Relaxed structures: InSbSeTe2

Biaxial strain was applied to a sheet of InSbSeTe2 in its plane. Positive strain is tensile. Only the atoms relaxed in the strained cells.

A sheet of InSbSeTe2, relaxed in PBE (VASP):
5
Lattice="4.2534 0 0 -2.1267 3.6835 0 0 0 19.9023" pbc="T T F"
Te 0 2.456 6.467
In 2.127 1.228 7.98
Te 0 0 9.983
Sb 0 2.456 12
Se 2.127 1.228 13.43

A sheet of InSbSeTe2, relaxed in WC (GPAW):
5
Lattice="4.1758 0 0 -2.0879 3.6163 0 0 0 19.9023" pbc="T T F"
Te 0 2.411 6.513
In 2.088 1.205 8.017
Te 0 0 9.973
Sb 0 2.411 11.962
Se 2.088 1.205 13.395

A sheet of InSbSeTe2, relaxed in r2SCAN (VASP):
5
Lattice="4.2225 0 0 -2.1112 3.6568 0 0 0 19.9023" pbc="T T F"
Te 0 2.438 6.493
In 2.111 1.219 7.989
Te 0 0 9.976
Sb 0 2.438 11.991
Se 2.111 1.219 13.412

A sheet of InSbSeTe2, relaxed in revPBE (SIESTA):
5
Lattice="4.309 0 0 -2.1545 3.7317 0 0 0 19.9023" pbc="T T F"
Te 0 2.488 6.424
In 2.154 1.244 7.947
Te 0 0 9.975
Sb 0 2.488 12.023
Se 2.154 1.244 13.492

A sheet of InSbSeTe2, +1.5% biaxial strain in its plane, relaxed in PBE (VASP):
5
Lattice="4.3153 0 0 -2.1577 3.7372 0 0 0 19.9023" pbc="T T F"
Te 0 2.491 6.517
In 2.158 1.246 8
Te 0 0 9.991
Sb 0 2.491 11.979
Se 2.158 1.246 13.373

A sheet of InSbSeTe2, +3% biaxial strain in its plane, relaxed in PBE (VASP):
5
Lattice="4.3791 0 0 -2.1895 3.7924 0 0 0 19.9023" pbc="T T F"
Te 0 2.528 6.57
In 2.19 1.264 8.022
Te 0 0 9.999
Sb 0 2.528 11.958
Se 2.19 1.264 13.312

A sheet of InSbSeTe2, +6% biaxial strain in its plane, relaxed in PBE (VASP):
5
Lattice="4.5066 0 0 -2.2533 3.9029 0 0 0 19.9023" pbc="T T F"
Te 0 2.602 6.68
In 2.253 1.301 8.068
Te 0 0 10.014
Sb 0 2.602 11.912
Se 2.253 1.301 13.187

A sheet of InSbSeTe2, +6% biaxial strain in its plane, relaxed in WC (GPAW):
5
Lattice="4.4263 0 0 -2.2131 3.8333 0 0 0 19.9023" pbc="T T F"
Te 0 2.556 6.743
In 2.213 1.278 8.117
Te 0 0 10.002
Sb 0 2.556 11.864
Se 2.213 1.278 13.135

A sheet of InSbSeTe2, +6% biaxial strain in its plane, relaxed in r2SCAN (VASP):
5
Lattice="4.4765 0 0 -2.2383 3.8768 0 0 0 19.9023" pbc="T T F"
Te 0 2.585 6.701
In 2.238 1.292 8.074
Te 0 0 10.006
Sb 0 2.585 11.905
Se 2.238 1.292 13.174

A sheet of InSbSeTe2, +6% biaxial strain in its plane, relaxed in revPBE (SIESTA):
5
Lattice="4.5679 0 0 -2.2839 3.9559 0 0 0 19.9023" pbc="T T F"
Te 0 2.637 6.624
In 2.284 1.319 8.027
Te 0 0 10.002
Sb 0 2.637 11.943
Se 2.284 1.319 13.265
